Computed properties of Li2ThBi2 (P-3m1)

This crystal was built from Li2ThAs2 (P-3m1) by replacing As by Bi.

Structure relaxed by HSE06 in our DFT code. Relaxed separately: r2SCAN (our DFT code), r2SCAN+SOC (our DFT code) and LDA+SOC (VASP).

Computing times, on virtual CPUs of a shared AMD EPYC server
Method | k-points | One run
HSE06 (our DFT code) | 7×7×4 | 38 s on 2 CPUs
r2SCAN (our DFT code) | 7×7×4 | 23 s on 1 CPU
LDA+SOC (VASP) | 7×7×4 | not given
r2SCAN+SOC (our DFT code) | 7×7×4 | 35 s on 1 CPU
DD-r2SCANH (our DFT code) | 4×4×2 | 35 s on 1 CPU
One run is the wall time to compute the 5-atom cell from scratch, at fixed geometry with those k-points, plus any analysis of its bands, orbitals and charges, which differs between methods. One run of DD-r2SCANH (our DFT code) leaves out the run for its permittivity.

Property | HSE06 | r2SCAN | r2SCAN+SOC | LDA+SOC
Band gap (eV) | 0.67 | 0.79 | 0.31 | 0.00
Formation energy (eV/atom) | −0.722 | −0.730 | −0.717 | −0.550
Volume per atom (Å³) | 28.18 | 28.65 | 28.48 | 27.05
Bulk modulus (GPa) | 40 | 39 | n/a | n/a
Harmonic-mean electron mass (m_e) | n/a | 0.460 | 0.413 | n/a
Harmonic-mean hole mass (m_e) | n/a | 0.29 | 0.26 | n/a
Shear modulus (GPa) | 25 | 25 | n/a | n/a
Debye temperature from elasticity (K) | 193 | 193 | n/a | n/a

In HSE06 the gap is indirect. r2SCAN-L in the program VASP has no result, as it failed a test of convergence.

At 0 K, PBEsol in our DFT code finds no imaginary vibration at the zone centre.

The crystal is trigonal (P-3m1). Its primitive cell in extended XYZ format, in Å:
5
Lattice="4.6293 0 0 -2.3146 4.0091 0 0 0 7.591" pbc="T T T"
Li 0 2.673 2.833
Li 2.315 1.336 4.758
Bi 0 2.673 5.753
Bi 2.315 1.336 1.838
Th 0 0 0